Relaxed structures: In5P3Sb2

In In5P3Sb2, a fraction x of the In atoms was replaced by Al. Every composition used one cell of 10 atoms with 5 of these sites, and the atoms and the lattice relaxed.

AlIn4P3Sb2 (Imm2), relaxed in r2SCAN (VASP):
{"group": "Imm2", "cell": {"a": 4.278, "b": 21.656, "c": 6.006}, "sites": [["Al", "2a", 0, 0, 0.0109], ["In", "4d", 0, 0.1868, 0.9731], ["In", "4d", 0, 0.4122, 0.015], ["P", "2b", 0, 0.5, 0.7216], ["P", "4d", 0, 0.0851, 0.7588], ["Sb", "4d", 0, 0.3031, 0.7619]]}

AlIn4P3Sb2 (Imm2), relaxed in PBEsol (VASP):
{"group": "Imm2", "cell": {"a": 4.262, "b": 21.546, "c": 5.979}, "sites": [["Al", "2a", 0, 0, 0.9875], ["In", "4d", 0, 0.1865, 0.0271], ["In", "4d", 0, 0.4121, 0.985], ["P", "2b", 0, 0.5, 0.278], ["P", "4d", 0, 0.0851, 0.2424], ["Sb", "4d", 0, 0.3029, 0.2378]]}

Al3In2P3Sb2 (Imm2), relaxed in PBEsol (VASP):
{"group": "Imm2", "cell": {"a": 4.176, "b": 20.84, "c": 5.874}, "sites": [["Al", "2a", 0, 0, 0.0196], ["Al", "4d", 0, 0.1885, 0.9714], ["In", "4d", 0, 0.4064, 0.0178], ["P", "2b", 0, 0.5, 0.7347], ["P", "4d", 0, 0.0904, 0.7709], ["Sb", "4d", 0, 0.298, 0.7377]]}

Al4InP3Sb2 (Imm2), relaxed in PBEsol (VASP):
{"group": "Imm2", "cell": {"a": 4.116, "b": 20.623, "c": 5.81}, "sites": [["Al", "4d", 0, 0.1912, 0.9662], ["Al", "4d", 0, 0.4067, 0.021], ["In", "2a", 0, 0, 0.0227], ["P", "2b", 0, 0.5, 0.7827], ["P", "4d", 0, 0.0958, 0.7402], ["Sb", "4d", 0, 0.3041, 0.7448]]}

Al5P3Sb2 (Imm2), relaxed in r2SCAN (VASP):
{"group": "Imm2", "cell": {"a": 4.061, "b": 20.443, "c": 5.712}, "sites": [["Al", "2b", 0, 0.5, 0.9822], ["Al", "4d", 0, 0.0899, 0.9806], ["Al", "4d", 0, 0.3113, 0.0321], ["P", "2a", 0, 0, 0.2474], ["P", "4d", 0, 0.4099, 0.25], ["Sb", "4d", 0, 0.196, 0.2475]]}

Al5P3Sb2 (Imm2), relaxed in PBEsol (VASP):
{"group": "Imm2", "cell": {"a": 4.056, "b": 20.417, "c": 5.7}, "sites": [["Al", "2a", 0, 0, 0.0189], ["Al", "4d", 0, 0.1885, 0.9671], ["Al", "4d", 0, 0.4102, 0.0197], ["P", "2b", 0, 0.5, 0.7521], ["P", "4d", 0, 0.0897, 0.7495], ["Sb", "4d", 0, 0.304, 0.7532]]}
